Relaxed structures: HfTi2GeO8

One point defect at a time was put into HfTi2GeO8: O vacancy (site 7 of 8); Hf-on-Ti antisite (site 2 of 2). The perfect cell has 24 atoms. Its lattice was held, and the atoms relaxed.

HfTi2GeO8 (Pm), relaxed in HSE06 (VASP):
{"group": "Pm", "cell": {"a": 6.008, "b": 3.793, "c": 8.959, "beta": 90.98}, "sites": [["Ge", "1a", 0.9918, 0, 0.6288], ["Hf", "1a", 0.4988, 0, 0.8555], ["O", "1a", 0.006, 0, 0.4249], ["O", "1a", 0.2203, 0, 0.7499], ["O", "1a", 0.4844, 0, 0.0936], ["O", "1a", 0.7378, 0, 0.7162], ["O", "1b", 0.0021, 0.5, 0.5828], ["O", "1b", 0.2568, 0.5, 0.2599], ["O", "1b", 0.5314, 0.5, 0.9265], ["O", "1b", 0.7588, 0.5, 0.2507], ["Ti", "1b", 0.0083, 0.5, 0.3664], ["Ti", "1b", 0.5034, 0.5, 0.1449]]}

A neutral O vacancy (site 7 of 8) in HfTi2GeO8 (Pm), 24-atom cell, relaxed in HSE06 (VASP):
23
Lattice="6.008 -3.7931 0.051 -6.008 -3.7931 -0.051 -0.0778 -3.7931 -8.9582" pbc="T T T"
O -2.828 -7.573 -8.113
O 3.18 -7.6 -8.062
Ti -2.984 -5.69 -7.65
Ti 2.979 -5.69 -7.632
O 1.39 -5.69 -6.786
O -1.499 -9.483 -6.687
O -4.422 -5.69 -6.582
Ti -0.025 -9.483 -5.681
Ti -0.084 -5.69 -5.724
O -0.114 -7.569 -5.19
O -0.114 -3.81 -5.19
O -0.136 -5.69 -3.759
O -0.048 -1.897 -3.762
Ge -0.044 -7.566 -3.345
Ge -0.044 -3.814 -3.345
O 1.447 -7.563 -2.46
O 1.447 -3.817 -2.46
O -1.454 -7.606 -2.329
O -1.454 -3.774 -2.329
Hf -3.058 -3.783 -1.304
Hf 2.95 -3.803 -1.253
O -3.227 -5.69 -0.655
O 2.804 -5.69 -0.603

A neutral O vacancy (site 7 of 8) in HfTi2GeO8 (Pm), 24-atom cell, relaxed in PBEsol (VASP):
23
Lattice="5.9825 -3.7708 0.0767 -5.9825 -3.7708 -0.0767 -0.1147 -3.7708 -9.0459" pbc="T T T"
O -2.807 -7.524 -8.226
O 3.175 -7.559 -8.149
Ti -3.038 -5.656 -7.775
Ti 2.929 -5.656 -7.714
O -1.537 -9.427 -6.77
O 1.35 -5.656 -6.836
O -4.448 -5.656 -6.673
Ti -0.111 -5.656 -5.768
Ti -0.075 -9.427 -5.742
O -0.168 -7.522 -5.235
O -0.168 -3.791 -5.235
O -0.146 -5.656 -3.787
O -0.077 -1.885 -3.799
Ge -0.035 -7.529 -3.367
Ge -0.035 -3.784 -3.367
O 1.504 -7.53 -2.546
O 1.504 -3.782 -2.546
O -1.398 -7.567 -2.266
O -1.398 -3.746 -2.266
Hf -3.051 -3.762 -1.325
Hf 2.932 -3.779 -1.248
O -3.299 -5.656 -0.673
O 2.66 -5.656 -0.593

A neutral O vacancy (site 7 of 8) in HfTi2GeO8 (Pm), 24-atom cell, relaxed in r2SCAN (VASP):
23
Lattice="5.9948 -3.7808 0.0839 -5.9948 -3.7808 -0.0839 -0.126 -3.7808 -9.0335" pbc="T T T"
O -2.814 -7.548 -8.218
O 3.181 -7.575 -8.135
Ti -3.014 -5.671 -7.749
Ti 2.941 -5.671 -7.694
O 1.348 -5.671 -6.839
O -1.54 -9.452 -6.742
O -4.443 -5.671 -6.661
Ti -0.122 -5.671 -5.764
Ti -0.065 -9.452 -5.725
O -0.156 -7.545 -5.227
O -0.156 -3.798 -5.227
O -0.162 -5.671 -3.778
O -0.07 -1.89 -3.784
Ge -0.052 -7.545 -3.368
Ge -0.052 -3.797 -3.368
O 1.465 -7.54 -2.514
O 1.465 -3.802 -2.514
O -1.441 -7.589 -2.31
O -1.441 -3.753 -2.31
Hf -3.073 -3.77 -1.332
Hf 2.922 -3.791 -1.248
O -3.292 -5.671 -0.68
O 2.7 -5.671 -0.589

A neutral Hf-on-Ti antisite (site 2 of 2) in HfTi2GeO8 (Pm), 24-atom cell, relaxed in HSE06 (VASP):
24
Lattice="6.008 -3.7931 0.051 -6.008 -3.7931 -0.051 -0.0778 -3.7931 -8.9582" pbc="T T T"
O -3.026 -7.58 -8.179
O 2.982 -7.593 -8.128
Ti -3.27 -5.69 -7.725
Ti 2.88 -5.69 -7.684
O 1.284 -5.69 -6.931
O 1.148 -9.483 -6.833
O -1.936 -5.69 -6.544
O 4.245 -5.69 -6.462
Hf -0.212 -5.69 -5.7
Ti -0.205 -9.483 -5.64
O -0.131 -7.624 -5.09
O -0.131 -3.755 -5.09
O 0.033 -5.69 -3.656
O 0.033 -1.897 -3.688
Ge 0.139 -7.604 -3.268
Ge 0.139 -3.775 -3.268
O -4.257 -3.815 -2.702
O 1.751 -3.771 -2.652
O -1.147 -7.619 -2.104
O -1.147 -3.76 -2.104
Hf -2.9 -3.785 -1.336
Hf 3.108 -3.802 -1.285
O -3.09 -5.69 -0.74
O 2.775 -5.69 -0.69

A neutral Hf-on-Ti antisite (site 2 of 2) in HfTi2GeO8 (Pm), 24-atom cell, relaxed in PBEsol (VASP):
24
Lattice="5.9825 -3.7708 0.0767 -5.9825 -3.7708 -0.0767 -0.1147 -3.7708 -9.0459" pbc="T T T"
O -2.986 -7.534 -8.284
O 2.997 -7.55 -8.207
Ti -3.284 -5.656 -7.824
Ti 2.838 -5.656 -7.759
O 1.231 -5.656 -7.013
O 1.098 -9.427 -6.921
O -1.978 -5.656 -6.592
O 4.178 -5.656 -6.495
Hf -0.248 -5.656 -5.757
Ti -0.241 -9.427 -5.699
O -0.144 -7.58 -5.136
O -0.144 -3.732 -5.136
O 0.004 -5.656 -3.697
O 0.002 -1.885 -3.722
Ge 0.139 -7.559 -3.29
Ge 0.139 -3.753 -3.29
O -4.206 -3.788 -2.78
O 1.776 -3.753 -2.703
O -1.122 -7.571 -2.076
O -1.122 -3.742 -2.076
Hf -2.897 -3.761 -1.36
Hf 3.085 -3.78 -1.283
O -3.174 -5.656 -0.764
O 2.681 -5.656 -0.686

A neutral Hf-on-Ti antisite (site 2 of 2) in HfTi2GeO8 (Pm), 24-atom cell, relaxed in r2SCAN (VASP):
24
Lattice="5.9948 -3.7808 0.0839 -5.9948 -3.7808 -0.0839 -0.126 -3.7808 -9.0335" pbc="T T T"
O -3.017 -7.554 -8.272
O 2.978 -7.569 -8.188
Ti -3.309 -5.671 -7.808
Ti 2.821 -5.671 -7.735
O 1.191 -5.671 -7.021
O 1.063 -9.452 -6.927
O -2.017 -5.671 -6.553
O 4.145 -5.671 -6.447
Ti -0.263 -9.452 -5.684
Hf -0.272 -5.671 -5.744
O -0.161 -7.598 -5.127
O -0.161 -3.744 -5.127
O 0.03 -5.671 -3.689
O 0.031 -1.89 -3.714
Ge 0.152 -7.578 -3.294
Ge 0.152 -3.765 -3.294
O -4.211 -3.8 -2.782
O 1.783 -3.762 -2.698
O -1.118 -7.592 -2.094
O -1.118 -3.75 -2.094
Hf -2.893 -3.772 -1.368
Hf 3.102 -3.79 -1.284
O -3.141 -5.671 -0.769
O 2.723 -5.671 -0.686
